Relaxed structures from a DFT study of Ni on Mg's site in MgO (Fm-3m)

They can include metastable forms, forms that only their symmetry keeps from distorting, and reference structures, such as a clean host or a free molecule. Many lattices were held, and may come from another functional.

A supercell with the defect (31 Mg, 1 Ni and 32 O atoms, charge +2), relaxed in r2SCAN:
64
Lattice="0 8.3859 0 -8.3859 0 0 0 0 8.3859" pbc="T T T"
O -6.451 0.001 0
Mg -4.194 0.001 0
O -1.936 0.001 0
Ni -0.001 0.001 0
O -0.001 1.937 0
Mg -6.275 2.113 0
O -4.194 2.062 0
Mg -2.113 2.113 0
O -6.326 4.194 0
Mg -4.194 4.194 0
O -2.061 4.194 0
Mg -0.001 4.194 0
Mg -6.275 6.275 0
O -4.194 6.327 0
Mg -2.113 6.275 0
O -0.001 6.452 0
O -0.001 0.001 1.935
Mg -6.275 0.001 2.112
O -4.194 0.001 2.06
Mg -2.113 0.001 2.112
O -6.302 2.086 2.085
Mg -4.194 2.105 2.104
O -2.086 2.086 2.085
Mg -0.001 2.113 2.112
Mg -6.283 4.194 2.104
O -4.194 4.194 2.083
Mg -2.105 4.194 2.104
O -0.001 4.194 2.06
O -6.302 6.302 2.085
Mg -4.194 6.283 2.104
O -2.086 6.302 2.085
Mg -0.001 6.275 2.112
O -6.326 0.001 4.193
Mg -4.194 0.001 4.193
O -2.061 0.001 4.193
Mg -0.001 0.001 4.193
Mg -6.283 2.105 4.193
O -4.194 2.084 4.193
Mg -2.105 2.105 4.193
O -0.001 2.062 4.193
O -6.304 4.194 4.193
Mg -4.194 4.194 4.193
O -2.084 4.194 4.193
Mg -0.001 4.194 4.193
Mg -6.283 6.283 4.193
O -4.194 6.304 4.193
Mg -2.105 6.283 4.193
O -0.001 6.327 4.193
Mg -6.275 0.001 6.274
O -4.194 0.001 6.325
Mg -2.113 0.001 6.274
O -6.302 2.086 6.301
Mg -4.194 2.105 6.282
O -2.086 2.086 6.301
Mg -0.001 2.113 6.274
Mg -6.283 4.194 6.282
O -4.194 4.194 6.303
Mg -2.105 4.194 6.282
O -0.001 4.194 6.325
O -6.302 6.302 6.301
Mg -4.194 6.283 6.282
O -2.086 6.302 6.301
Mg -0.001 6.275 6.274
O -0.001 0.001 6.45

A supercell with the defect (107 Mg, 1 Ni and 108 O atoms, charge +2), relaxed in r2SCAN:
216
Lattice="0 12.5789 0 -12.5789 0 0 0 0 12.5789" pbc="T T T"
O -10.649 0 0
Mg -8.317 0 0
O -6.29 0 0
Mg -4.263 0 0
O -1.931 0 0
Ni 0 0 0
O 0 1.931 0
Mg -10.466 2.114 0
O -8.404 2.072 0
Mg -6.29 2.106 0
O -4.175 2.072 0
Mg -2.113 2.113 0
O -10.507 4.175 0
Mg -8.383 4.196 0
O -6.29 4.185 0
Mg -4.196 4.196 0
O -2.072 4.175 0
Mg 0 4.263 0
Mg -10.473 6.29 0
O -8.394 6.29 0
Mg -6.29 6.29 0
O -4.185 6.29 0
Mg -2.106 6.29 0
O 0 6.29 0
Mg 0 8.317 0
O -10.507 8.404 0
Mg -8.383 8.383 0
O -6.29 8.394 0
Mg -4.196 8.383 0
O -2.072 8.405 0
Mg -10.466 10.466 0
O -8.405 10.507 0
Mg -6.29 10.473 0
O -4.175 10.507 0
Mg -2.113 10.466 0
O 0 10.648 0
O 0 0 1.931
Mg -10.466 0.001 2.113
O -8.405 0 2.072
Mg -6.29 0 2.106
O -4.175 0 2.072
Mg -2.113 0.001 2.113
O -10.496 2.083 2.083
Mg -8.384 2.101 2.101
O -6.29 2.09 2.09
Mg -4.195 2.101 2.101
O -2.083 2.083 2.083
Mg 0 2.114 2.113
Mg -10.478 4.195 2.101
O -8.392 4.187 2.089
Mg -6.29 4.195 2.099
O -4.187 4.187 2.089
Mg -2.101 4.195 2.101
O 0 4.175 2.072
O -10.49 6.29 2.09
Mg -8.385 6.29 2.099
O -6.29 6.29 2.092
Mg -4.195 6.29 2.099
O -2.09 6.29 2.09
Mg 0 6.29 2.106
Mg -10.478 8.385 2.101
O -8.392 8.392 2.089
Mg -6.29 8.385 2.099
O -4.187 8.392 2.089
Mg -2.101 8.385 2.101
O 0 8.405 2.072
O -10.496 10.496 2.083
Mg -8.385 10.478 2.101
O -6.29 10.489 2.09
Mg -4.195 10.479 2.101
O -2.083 10.497 2.083
Mg 0 10.466 2.113
O -10.507 0 4.175
Mg -8.383 0 4.196
O -6.29 0 4.185
Mg -4.196 0 4.196
O -2.072 0 4.175
Mg -10.478 2.101 4.195
O -8.392 2.09 4.187
Mg -6.29 2.099 4.195
O -4.187 2.089 4.187
Mg -2.101 2.101 4.195
O 0 2.072 4.175
O -10.49 4.187 4.187
Mg -8.385 4.195 4.194
O -6.29 4.19 4.19
Mg -4.195 4.195 4.194
O -2.09 4.187 4.187
Mg 0 4.197 4.196
Mg -10.48 6.29 4.195
O -8.39 6.29 4.189
Mg -6.29 6.29 4.194
O -4.19 6.29 4.19
Mg -2.099 6.29 4.195
O 0 6.29 4.185
O -10.49 8.392 4.187
Mg -8.385 8.385 4.194
O -6.29 8.39 4.19
Mg -4.195 8.385 4.194
O -2.089 8.392 4.187
Mg 0 8.383 4.196
Mg -10.478 10.478 4.195
O -8.392 10.49 4.187
Mg -6.29 10.48 4.195
O -4.187 10.49 4.187
Mg -2.101 10.478 4.195
O 0 10.507 4.175
Mg 0 0 4.262
Mg -10.473 0 6.289
O -8.394 0 6.289
Mg -6.29 0 6.289
O -4.185 0 6.289
Mg -2.106 0 6.289
O 0 0 6.289
O -10.489 2.09 6.289
Mg -8.385 2.099 6.289
O -6.29 2.093 6.289
Mg -4.195 2.099 6.289
O -2.09 2.09 6.289
Mg 0 2.107 6.29
Mg -10.48 4.195 6.289
O -8.39 4.19 6.289
Mg -6.29 4.194 6.289
O -4.19 4.19 6.289
Mg -2.099 4.195 6.289
O 0 4.185 6.289
O -10.487 6.29 6.289
Mg -8.385 6.29 6.289
O -6.29 6.29 6.289
Mg -4.194 6.29 6.289
O -2.093 6.29 6.289
Mg 0 6.29 6.289
Mg -10.48 8.385 6.289
O -8.39 8.39 6.289
Mg -6.29 8.385 6.289
O -4.19 8.39 6.289
Mg -2.099 8.385 6.289
O 0 8.394 6.289
O -10.489 10.489 6.289
Mg -8.385 10.48 6.289
O -6.29 10.487 6.289
Mg -4.195 10.48 6.289
O -2.09 10.489 6.289
Mg 0 10.473 6.289
Mg 0 0 8.316
O -10.507 0 8.404
Mg -8.383 0 8.383
O -6.29 0 8.394
Mg -4.196 0 8.383
O -2.072 0 8.404
Mg -10.478 2.101 8.384
O -8.392 2.089 8.392
Mg -6.29 2.099 8.384
O -4.187 2.089 8.392
Mg -2.101 2.101 8.384
O 0 2.072 8.404
O -10.49 4.187 8.392
Mg -8.385 4.195 8.384
O -6.29 4.19 8.389
Mg -4.195 4.195 8.384
O -2.089 4.187 8.392
Mg 0 4.196 8.383
Mg -10.48 6.29 8.384
O -8.39 6.29 8.389
Mg -6.29 6.29 8.385
O -4.19 6.29 8.389
Mg -2.099 6.29 8.384
O 0 6.29 8.394
O -10.49 8.392 8.392
Mg -8.385 8.385 8.384
O -6.29 8.39 8.389
Mg -4.195 8.385 8.384
O -2.089 8.392 8.392
Mg 0 8.383 8.383
Mg -10.478 10.478 8.384
O -8.392 10.49 8.392
Mg -6.29 10.48 8.384
O -4.187 10.49 8.392
Mg -2.101 10.478 8.384
O 0 10.507 8.404
Mg -10.466 0 10.466
O -8.405 0 10.507
Mg -6.29 0 10.473
O -4.175 0 10.507
Mg -2.113 0 10.466
O -10.496 2.083 10.496
Mg -8.384 2.101 10.478
O -6.29 2.09 10.489
Mg -4.195 2.101 10.478
O -2.083 2.083 10.496
Mg 0 2.113 10.466
Mg -10.478 4.195 10.478
O -8.392 4.187 10.49
Mg -6.29 4.195 10.48
O -4.187 4.187 10.49
Mg -2.101 4.195 10.478
O 0 4.175 10.507
O -10.49 6.29 10.489
Mg -8.385 6.29 10.48
O -6.29 6.29 10.486
Mg -4.195 6.29 10.48
O -2.09 6.29 10.489
Mg 0 6.29 10.473
Mg -10.478 8.384 10.478
O -8.392 8.392 10.49
Mg -6.29 8.385 10.48
O -4.187 8.392 10.49
Mg -2.101 8.384 10.478
O 0 8.405 10.507
O -10.496 10.496 10.496
Mg -8.385 10.478 10.478
O -6.29 10.489 10.489
Mg -4.195 10.478 10.478
O -2.083 10.496 10.496
Mg 0 10.466 10.466
O 0 0 10.648

A supercell with the defect (31 Mg, 1 Ni and 32 O atoms, charge +2), relaxed in HSE06 with r2SCAN's correction to the forces for the k-mesh:
64
Lattice="0 8.3936 0 -8.3936 0 0 0 0 8.3936" pbc="T T T"
O -6.476 0.001 0
Mg -4.198 0.001 0
O -1.919 0.001 0
Ni -0.001 0.001 0
O -0.001 1.92 0
Mg -6.281 2.115 0
O -4.198 2.061 0
Mg -2.114 2.114 0
O -6.335 4.198 0
Mg -4.198 4.198 0
O -2.061 4.198 0
Mg -0.001 4.197 0
Mg -6.281 6.282 0
O -4.198 6.335 0
Mg -2.114 6.281 0
O -0.001 6.477 0
O -0.001 0.001 1.918
Mg -6.281 0.001 2.113
O -4.198 0.001 2.06
Mg -2.114 0.001 2.113
O -6.308 2.088 2.087
Mg -4.198 2.106 2.105
O -2.088 2.088 2.086
Mg -0.001 2.114 2.113
Mg -6.289 4.198 2.105
O -4.198 4.198 2.084
Mg -2.106 4.198 2.105
O -0.001 4.198 2.06
O -6.308 6.308 2.087
Mg -4.198 6.289 2.105
O -2.088 6.308 2.087
Mg -0.001 6.281 2.113
O -6.335 0.001 4.197
Mg -4.198 0.001 4.197
O -2.061 0.001 4.197
Mg -0.001 0.001 4.197
Mg -6.289 2.107 4.197
O -4.198 2.086 4.197
Mg -2.106 2.106 4.197
O -0.001 2.061 4.197
O -6.31 4.198 4.197
Mg -4.198 4.198 4.197
O -2.086 4.198 4.197
Mg -0.001 4.198 4.197
Mg -6.289 6.289 4.197
O -4.198 6.31 4.197
Mg -2.107 6.289 4.197
O -0.001 6.335 4.197
Mg -6.281 0.001 6.28
O -4.198 0.001 6.334
Mg -2.114 0.001 6.28
O -6.308 2.088 6.307
Mg -4.198 2.106 6.288
O -2.088 2.088 6.307
Mg -0.001 2.114 6.28
Mg -6.289 4.198 6.288
O -4.198 4.198 6.309
Mg -2.106 4.198 6.288
O -0.001 4.198 6.334
O -6.308 6.308 6.307
Mg -4.198 6.289 6.288
O -2.088 6.308 6.307
Mg -0.001 6.281 6.28
O -0.001 0.001 6.475

A supercell with the defect (31 Mg, 1 Ni and 32 O atoms, charge +2), relaxed in PBEsol with r2SCAN's correction to the forces for the k-mesh:
64
Lattice="0 8.4158 0 -8.4158 0 0 0 0 8.4158" pbc="T T T"
O -6.48 0.001 0
Mg -4.209 0.001 0
O -1.938 0.002 0
Ni -0.001 0.001 0
O -0.001 1.938 0
Mg -6.3 2.118 0
O -4.209 2.068 0
Mg -2.118 2.118 0
O -6.351 4.209 0
Mg -4.209 4.209 0
O -2.067 4.209 0
Mg -0.001 4.208 0
Mg -6.3 6.3 0
Mg -2.118 6.3 0
O -4.209 6.351 0
O -0.001 6.481 0
O -0.001 0.002 1.936
Mg -6.3 0.001 2.117
O -4.209 0.001 2.066
Mg -2.118 0.001 2.117
O -6.324 2.094 2.093
Mg -4.209 2.112 2.111
O -2.094 2.094 2.093
Mg -0.001 2.118 2.117
Mg -6.306 4.209 2.111
O -4.209 4.209 2.09
Mg -2.112 4.209 2.111
O -0.001 4.209 2.066
O -6.324 6.324 2.093
Mg -4.209 6.306 2.111
O -2.094 6.324 2.093
Mg -0.001 6.3 2.117
O -6.351 0.001 4.208
Mg -4.209 0.001 4.208
O -2.067 0.001 4.208
Mg -0.001 0.001 4.208
Mg -6.306 2.112 4.208
O -4.209 2.091 4.208
Mg -2.112 2.112 4.208
O -0.001 2.068 4.208
O -6.327 4.209 4.208
Mg -4.209 4.209 4.208
O -2.091 4.209 4.208
Mg -0.001 4.209 4.208
Mg -6.306 6.306 4.208
O -4.209 6.327 4.208
Mg -2.112 6.306 4.208
O -0.001 6.351 4.208
Mg -6.3 0.001 6.299
O -4.209 0.001 6.349
Mg -2.118 0.001 6.299
O -6.324 2.094 6.323
Mg -4.209 2.112 6.305
O -2.094 2.094 6.323
Mg -0.001 2.118 6.299
Mg -6.306 4.209 6.305
O -4.209 4.209 6.326
Mg -2.112 4.209 6.305
O -0.001 4.209 6.349
O -6.324 6.324 6.323
Mg -4.209 6.306 6.305
O -2.094 6.324 6.323
Mg -0.001 6.3 6.299
O -0.001 0.001 6.479
